Magnetic moments of Rb3FeNi2F9 (P63/mmc)

The starting structure is that of CsFeF3 (P63/mmc), with the Fe on one of its sites replaced by Ni, and Cs replaced by Rb.

VASP relaxed the atoms and the lattice in PBE+U, with PBE PAW potentials (F, Fe_pv, Ni_pv, Rb_sv), a 520 eV cutoff, Gaussian smearing of 0.05 eV, U = 5.3 eV on Fe d, U = 6.2 eV on Ni d and 5×5×2 k-points along the computed cell's own vectors. r2SCAN was run once at that geometry, with no U, from the same starting spins. The spins are collinear and spin–orbit coupling is left out, so no moment has an orbital part. An atom's moment is the part within a sphere round it, so the atoms' moments needn't add up to the cell's. In a test, such moments on V to Ni lay typically 0.2 to 0.4 μB from measured ordered moments. In a test, a search of spin orders like the one below ended with antiparallel spins for three in four known antiferromagnets, and with parallel ones for seven in eight ferromagnets.

Computing times, on virtual CPUs of a shared server
Method | k-points | Work | Runs | Total CPU time
PBE+U (VASP) | 5×5×2 | 1 cell of 30 atoms, relaxed | 6 | 12 h
r2SCAN (VASP) | 5×5×2 | 1 cell of 30 atoms, fixed geometry | 1 | 1.9 h
A total includes any relaxation, mostly from another method's geometry, and further runs for band edges, spin states, other properties or references, whose cells and meshes can differ.

The PBE+U formation energy is against the pure elements, each relaxed by the same method but with no U on Fe or Ni. It includes the fitted corrections of Wang et al. (2021) that the Materials Project uses: −0.462 eV for each F, −2.256 eV for each Fe and −2.541 eV for each Ni. In a test on known compounds, such values lay typically 0.05 eV per atom from measured enthalpies, and over 0.18 in one case of ten. It doesn't show whether the crystal is stable against other compounds.

The crystal is hexagonal (P63/mmc). Its 30-atom cell in extended XYZ format, in Å:
30
Lattice="6.0091 0 0 -3.0045 5.204 0 0 0 14.5183" pbc="T T T"
F -1.477 4.322 8.419
F 0 1.764 13.358
F 1.477 4.322 13.358
F -1.477 4.322 13.358
F 4.482 0.882 6.099
F 1.527 0.882 1.16
F -1.329 2.702 10.889
F 3.005 0.2 3.63
F 1.676 2.502 3.63
F 1.329 2.702 10.889
F 0 5.004 10.889
F 4.333 2.502 3.63
F 1.477 4.322 8.419
F 3.005 3.44 1.16
F 4.482 0.882 1.16
F 1.527 0.882 6.099
F 0 1.764 8.419
F 3.005 3.44 6.099
Fe 0 0 7.259
Fe 0 0 0
Ni 3.005 1.735 2.256
Ni 0 3.469 9.515
Ni 0 3.469 12.263
Ni 3.005 1.735 5.004
Rb 0 0 10.889
Rb 0 0 3.63
Rb 3.005 1.735 8.653
Rb 0 3.469 1.394
Rb 0 3.469 5.865
Rb 3.005 1.735 13.124

Spin moments in μB, in the same order of atoms:
PBE+U: 0.00 0.00 0.00 0.00 0.00 0.00 0.00 0.00 0.00 0.00 0.00 0.00 0.00 0.00 0.00 0.00 0.00 0.00 3.77 −3.77 1.83 −1.83 1.83 −1.83 0.00 0.00 0.00 0.00 0.00 0.00
r2SCAN: 0.00 0.00 0.00 0.00 0.00 0.00 0.00 0.00 0.00 0.00 0.00 0.00 0.00 0.00 0.00 0.00 0.00 0.00 3.66 −3.66 1.74 −1.74 1.74 −1.74 0.00 0.00 0.00 0.00 0.00 0.00

Net spin moment of the 30-atom cell: PBE+U gives 0.00 μB, r2SCAN gives 0.00 μB
Formation energy: PBE+U gives −2.699 eV/atom
Volume: PBE+U gives 15.13 Å³ per atom

In PBE+U the state given has antiparallel spins that cancel, and a gap at the computed k-points. Its spins started with sizes of 5 μB on Fe and 3 μB on Ni. The crystal was first relaxed from a start with parallel spins, and two other patterns of signs were then tried at that geometry. The lower lay 20 meV per atom of Fe or Ni below the first state, so it was relaxed in its turn and is the one given. The first had parallel spins, with a net moment of 16.00 μB for this cell. An order that wasn't tried may lie lower. The relaxation kept the symmetry of the atoms and their starting spins. Any distortions of under 0.02 Å were then averaged out.